Relaxed structures: Mg5ZnO6

In Mg5ZnO6, one Mg atom in 20 (site 3 of 5) was replaced by Na, In or Au. All runs used one cell of 48 atoms, in which the atoms and the lattice relaxed.

Mg5ZnO6 (started in Amm2), relaxed in r2SCAN+D3(BJ)-ATM:
{"group": "Pm", "cell": {"a": 3.474, "b": 4.2, "c": 9.176, "beta": 100.91}, "sites": [["Mg", "1a", 0.1108, 0, 0.2214], ["Mg", "1a", 0.4446, 0, 0.8894], ["Mg", "1a", 0.7778, 0, 0.5556], ["Mg", "1b", 0.2228, 0.5, 0.4456], ["Mg", "1b", 0.8888, 0.5, 0.7779], ["O", "1a", 0.2223, 0, 0.4446], ["O", "1a", 0.5555, 0, 0.1109], ["O", "1a", 0.889, 0, 0.7782], ["O", "1b", 0.112, 0.5, 0.2239], ["O", "1b", 0.4431, 0.5, 0.8865], ["O", "1b", 0.778, 0.5, 0.5559], ["Zn", "1b", 0.5551, 0.5, 0.1101]]}

Na substituting for Mg (site 3 of 5) in Mg5ZnO6 (Amm2), 1 in 20, relaxed in PBEsol:
48
Lattice="4.2136 -7.013 0.0009 -4.2136 -7.013 0.0009 0 1.7545 -9.0941" pbc="T T T"
O -0.01 -10.511 -8.081
Zn -2.107 -7.025 -8.114
O 0.009 -7.018 -8.072
Zn 2.107 -7.003 -8.093
Zn -2.107 -3.494 -8.131
O 0.01 -3.498 -8.082
Zn 2.107 -3.512 -8.112
O -0.009 -0.005 -8.072
O -2.107 -5.256 -7.274
Mg 0.023 -12.269 -7.052
O -2.107 -8.768 -7.105
Mg 0 -8.767 -7.071
O 2.107 -8.767 -7.107
Mg -0.023 -5.256 -7.053
O 2.107 -5.254 -7.128
Mg 0 -1.754 -7.072
O -0.102 -12.274 -5.065
O 0 -8.764 -5.088
O 0.102 -5.261 -5.066
O 0 -1.751 -5.088
Mg -2.107 -8.794 -5.023
Mg 2.107 -8.734 -5.025
Na -2.107 -5.261 -5.043
Mg 2.107 -5.26 -5.024
Mg 0.036 -10.526 -4.049
Mg -0.037 -7.005 -4.043
O 2.107 -7.018 -4.013
Mg -0.036 -3.513 -4.05
O 2.107 -3.5 -4.023
Mg 0.037 0.008 -4.044
O -2.107 -7.164 -3.938
O -2.107 -3.354 -3.949
O -0.009 -10.52 -1.993
Mg -2.107 -7.031 -1.992
O 0.009 -7.013 -1.984
Mg 2.107 -7.02 -2.021
Mg -2.107 -3.487 -2.006
O 0.009 -3.507 -1.994
Mg 2.107 -3.503 -2.033
O -0.009 0 -1.985
Mg -0.004 -12.271 -1.016
O -2.107 -8.785 -0.997
Mg -0.001 -8.769 -1.008
O 2.107 -8.763 -0.981
Mg 0.004 -5.258 -1.017
O 2.107 -5.258 -1.008
O -2.107 -5.248 -1.021
Mg 0.001 -1.756 -1.009

Na substituting for Mg (site 3 of 5) in Mg5ZnO6 (Amm2), 1 in 20, relaxed in r2SCAN+D3(BJ)-ATM:
48
Lattice="4.1949 -6.982 0.0008 -4.1949 -6.982 0.0008 0 1.7466 -9.0449" pbc="T T T"
Zn -2.097 -6.996 -8.067
Zn -2.097 -3.476 -8.084
Zn 2.097 -3.496 -8.066
O -0.009 -10.463 -8.038
O 0.009 -6.989 -8.029
Zn 2.097 -6.972 -8.049
O 0.009 -3.481 -8.039
O -0.009 -0.007 -8.03
O -2.097 -5.232 -7.231
O -2.097 -8.731 -7.058
O 2.097 -8.727 -7.06
O 2.097 -5.231 -7.084
Mg 0.024 -12.215 -7.012
Mg 0 -8.728 -7.028
Mg -0.024 -5.233 -7.013
Mg 0 -1.746 -7.029
O 0 -8.725 -5.056
O 0 -1.743 -5.057
O -0.1 -12.22 -5.037
Mg -2.097 -8.755 -4.994
Mg 2.097 -8.695 -4.996
Na -2.097 -5.239 -5.015
O 0.1 -5.238 -5.037
Mg 2.097 -5.238 -4.997
Mg 0.037 -10.481 -4.029
Mg -0.037 -6.974 -4.021
O 2.097 -6.987 -3.992
Mg -0.037 -3.499 -4.03
O 2.097 -3.486 -4.004
Mg 0.037 0.008 -4.022
O -2.097 -7.131 -3.918
O -2.097 -3.341 -3.931
O -0.008 -10.473 -1.984
Mg -2.097 -6.999 -1.982
O 0.009 -6.982 -1.973
Mg 2.097 -6.988 -2.011
Mg -2.097 -3.472 -1.998
O 0.008 -3.491 -1.985
Mg 2.097 -3.488 -2.025
O -0.009 0 -1.974
Mg -0.004 -12.215 -1.016
O -2.097 -8.746 -0.996
Mg -0.001 -8.731 -1.007
O 2.097 -8.725 -0.982
O -2.097 -5.224 -1.02
Mg 0.004 -5.233 -1.017
O 2.097 -5.234 -1.007
Mg 0.001 -1.749 -1.008

In substituting for Mg (site 3 of 5) in Mg5ZnO6 (Amm2), 1 in 20, relaxed in PBEsol:
48
Lattice="4.2573 -7.0399 0.0028 -4.2573 -7.0399 0.0028 0 1.7636 -9.1038" pbc="T T T"
O -0.006 -10.547 -8.099
Zn -2.129 -7.083 -8.12
O 0.006 -7.047 -8.091
Zn 2.129 -7.049 -8.101
Zn -2.129 -3.471 -8.13
O 0.006 -3.507 -8.101
Zn 2.129 -3.502 -8.113
O -0.006 -0.007 -8.093
Mg -0.045 -12.315 -7.15
O -2.129 -5.274 -7.184
Mg 0.045 -5.275 -7.153
O -2.129 -8.802 -7.067
Mg 0 -8.798 -7.093
O 2.129 -8.795 -7.068
O 2.129 -5.273 -7.078
Mg 0 -1.758 -7.096
Mg -2.129 -8.821 -5.065
O 0 -8.797 -5.053
Mg 2.129 -8.772 -5.066
In -2.129 -5.282 -5.069
O 0.055 -5.28 -5.051
O 0 -1.757 -5.056
O -0.055 -12.32 -5.049
Mg 2.129 -5.28 -5.05
Mg -0.038 -10.522 -4.014
O -2.129 -7.113 -3.983
Mg 0.038 -7.075 -4.007
O 2.129 -7.04 -4.025
Mg 0.038 -3.482 -4.017
O 2.129 -3.517 -4.036
O -2.129 -3.444 -3.996
Mg -0.038 -0.035 -4.01
O -0.001 -10.557 -2.007
Mg -2.129 -7.048 -1.961
O 0.001 -7.043 -1.996
Mg 2.129 -7.041 -1.99
Mg -2.129 -3.508 -1.979
O 0.001 -3.517 -2.01
Mg 2.129 -3.522 -2.004
O -0.001 -0.003 -1.999
Mg -0.005 -12.315 -1.004
O -2.129 -8.813 -1.027
Mg 0.002 -8.804 -0.993
O 2.129 -8.797 -1.021
O -2.129 -5.271 -1.042
Mg 0.005 -5.275 -1.007
O 2.129 -5.277 -1.038
Mg -0.002 -1.764 -0.996

In substituting for Mg (site 3 of 5) in Mg5ZnO6 (Amm2), 1 in 20, relaxed in r2SCAN+D3(BJ)-ATM:
48
Lattice="4.2382 -7.0073 0.0029 -4.2382 -7.0073 0.0029 0 1.7556 -9.0658" pbc="T T T"
O -0.008 -10.496 -8.069
Zn -2.119 -7.049 -8.084
O 0.008 -7.014 -8.057
Zn 2.119 -7.017 -8.064
Zn -2.119 -3.454 -8.101
O 0.008 -3.489 -8.072
Zn 2.119 -3.484 -8.081
O -0.008 -0.007 -8.06
O -2.119 -5.247 -7.158
Mg -0.045 -12.256 -7.117
Mg 0 -8.757 -7.058
Mg 0.045 -5.249 -7.12
Mg 0 -1.75 -7.061
O -2.119 -8.762 -7.029
O 2.119 -8.754 -7.03
O 2.119 -5.247 -7.043
O -0.059 -12.263 -5.025
Mg -2.119 -8.781 -5.039
O 0 -8.757 -5.03
Mg 2.119 -8.732 -5.041
In -2.119 -5.258 -5.047
O 0.059 -5.256 -5.028
Mg 2.119 -5.256 -5.026
O 0 -1.749 -5.033
Mg -0.039 -10.472 -3.996
O -2.119 -7.087 -3.962
Mg 0.038 -7.044 -3.989
O 2.119 -7.008 -4.007
Mg 0.039 -3.465 -3.999
O 2.119 -3.5 -4.018
O -2.119 -3.422 -3.976
Mg -0.038 -0.036 -3.992
O -0.002 -10.506 -1.999
Mg -2.119 -7.018 -1.955
O 0.002 -7.012 -1.988
Mg 2.119 -7.009 -1.984
Mg -2.119 -3.489 -1.975
O 0.002 -3.499 -2.002
Mg 2.119 -3.504 -1.998
O -0.002 -0.004 -1.991
Mg -0.005 -12.258 -1.005
O -2.119 -8.773 -1.026
Mg 0.002 -8.763 -0.991
O 2.119 -8.755 -1.021
Mg 0.005 -5.25 -1.008
O 2.119 -5.252 -1.042
O -2.119 -5.245 -1.047
Mg -0.002 -1.756 -0.993

Au substituting for Mg (site 3 of 5) in Mg5ZnO6 (Amm2), 1 in 20, spin-polarized, relaxed in PBEsol:
48
Lattice="4.217 -7.0344 0.0056 -4.217 -7.0344 0.0056 0 1.7659 -9.1409" pbc="T T T"
Zn -2.109 -7.082 -8.161
Zn -2.109 -3.452 -8.178
O -0.022 -10.531 -8.128
O 0.018 -7.036 -8.117
Zn 2.109 -7.016 -8.12
O 0.022 -3.497 -8.134
Zn 2.109 -3.512 -8.144
O -0.018 -0.001 -8.123
O -2.109 -5.259 -7.371
Mg 0.022 -12.298 -7.155
Mg -0.022 -5.264 -7.161
O -2.109 -8.789 -7.108
Mg -0.002 -8.785 -7.125
O 2.109 -8.785 -7.111
O 2.109 -5.261 -7.072
Mg 0.002 -1.751 -7.131
O -0.01 -12.314 -5.066
Mg -2.109 -8.848 -5.096
O -0.001 -8.789 -5.105
Mg 2.109 -8.731 -5.098
Au -2.109 -5.294 -5.057
O 0.01 -5.279 -5.072
Mg 2.109 -5.278 -5.062
O 0.001 -1.755 -5.111
O 2.109 -7.005 -4.052
O 2.109 -3.545 -4.068
Mg 0.035 -10.507 -4.03
Mg -0.032 -7.078 -4.019
Mg -0.035 -3.473 -4.036
Mg 0.032 -0.044 -4.025
O -2.109 -7.285 -3.896
O -2.109 -3.264 -3.921
O -0.011 -10.549 -2.006
O 0.01 -7.035 -1.992
Mg 2.109 -7.037 -2.016
Mg -2.109 -3.496 -1.974
O 0.011 -3.515 -2.011
Mg 2.109 -3.519 -2.037
O -0.01 -0.001 -1.998
Mg -2.109 -7.047 -1.944
Mg -0.014 -12.303 -1.002
O -2.109 -8.818 -1.016
Mg 0.003 -8.796 -0.989
O 2.109 -8.78 -0.999
O -2.109 -5.258 -1.037
Mg 0.014 -5.269 -1.007
O 2.109 -5.274 -1.037
Mg -0.003 -1.762 -0.994

Au substituting for Mg (site 3 of 5) in Mg5ZnO6 (Amm2), 1 in 20, spin-polarized, relaxed in r2SCAN+D3(BJ)-ATM:
48
Lattice="4.2023 -7.001 0.01 -4.2023 -7.001 0.01 0 1.7632 -9.0994" pbc="T T T"
O -0.021 -10.47 -8.087
Zn -2.101 -7.041 -8.115
O 0.016 -6.997 -8.074
Zn 2.101 -6.977 -8.076
O 0.021 -3.469 -8.097
Zn 2.101 -3.484 -8.105
Zn -2.101 -3.422 -8.142
O -0.016 0.004 -8.084
O -2.101 -5.22 -7.337
Mg 0.016 -12.23 -7.116
O -2.101 -8.74 -7.058
Mg -0.002 -8.736 -7.079
O 2.101 -8.733 -7.062
Mg -0.016 -5.229 -7.126
Mg 0.002 -1.735 -7.089
O 2.101 -5.227 -7.037
Mg -2.101 -8.806 -5.06
O -0.001 -8.747 -5.072
Mg 2.101 -8.69 -5.063
O 0.001 -1.746 -5.082
O -0.023 -12.259 -5.036
Au -2.101 -5.288 -5.039
O 0.023 -5.258 -5.046
Mg 2.101 -5.254 -5.034
Mg 0.034 -10.459 -4.006
Mg -0.025 -7.046 -3.992
O 2.101 -6.974 -4.023
Mg -0.034 -3.458 -4.016
O 2.101 -3.527 -4.046
Mg 0.025 -0.045 -4.002
O -2.101 -7.251 -3.868
O -2.101 -3.252 -3.905
O -0.01 -10.497 -1.992
O 0.01 -7.001 -1.976
Mg 2.101 -7.002 -2
Mg -2.101 -3.475 -1.969
O 0.01 -3.496 -2.002
Mg 2.101 -3.5 -2.029
O -0.01 0 -1.986
Mg -2.101 -7.014 -1.928
Mg -0.014 -12.241 -0.995
O -2.101 -8.776 -1.008
Mg 0.003 -8.755 -0.98
O 2.101 -8.738 -0.992
O -2.101 -5.229 -1.039
Mg 0.014 -5.24 -1.005
O 2.101 -5.245 -1.035
Mg -0.003 -1.754 -0.99
